Computed properties of HfZr3C2N2 (Cm)

The starting structure is that of ZrN (Fm-3m), with 1/4 of the Zr replaced by Hf and 1/2 of the N replaced by C in one ordered arrangement.

Structure relaxed by LDA in the program Quantum ESPRESSO. Relaxed separately: the machine-learned potential PET-OMAD-S.

Computing times, on virtual CPUs of a shared server
Method | k-points | One run
LDA (Quantum ESPRESSO) | 12×12×7 | 3.2 min on 16 CPUs
rSCAN (VASP) | 12×12×7 | not given
PET-OMAD-S | n/a | under 1 s on 1 CPU
One run is the wall time to compute the 8-atom cell from scratch, at fixed geometry with those k-points, plus any analysis of its bands, orbitals and charges, which differs between methods.

The density of states is a broadened average over interpolated bands, and can be 20% or more from the value at the Fermi level itself. The formation energy's elemental references include diamond-cubic C. The k-mesh alone can make changes of about 3% in the density of states, so its trend here is hardly resolved.

The crystal is monoclinic (Cm). Its primitive cell in extended XYZ format, in Å:
8
Lattice="1.6164 5.3594 0.0001 -1.6164 5.3594 0.0001 0 -0.9742 5.5099" pbc="T T T"
C 0 7.825 1.356
C 0 4.861 2.75
N 0 10.71 0.003
N 0 1.938 4.159
Zr 0 0.976 2.066
Zr 0 8.772 3.439
Zr 0 5.847 4.821
Hf 0 3.895 0.692

At 0 K, PET-OMAD-S finds no imaginary vibration in a supercell of 64 atoms.

Property | Method and value
Formation energy (eV/atom) | LDA gives −1.620, PET-OMAD-S gives −1.526
Volume per atom (Å³) | LDA gives 11.93, PET-OMAD-S gives 12.14
Bulk modulus (GPa) | PET-OMAD-S gives 231
Density of states at E_F (states/eV per atom) | LDA gives 0.25

It has no band gap in LDA.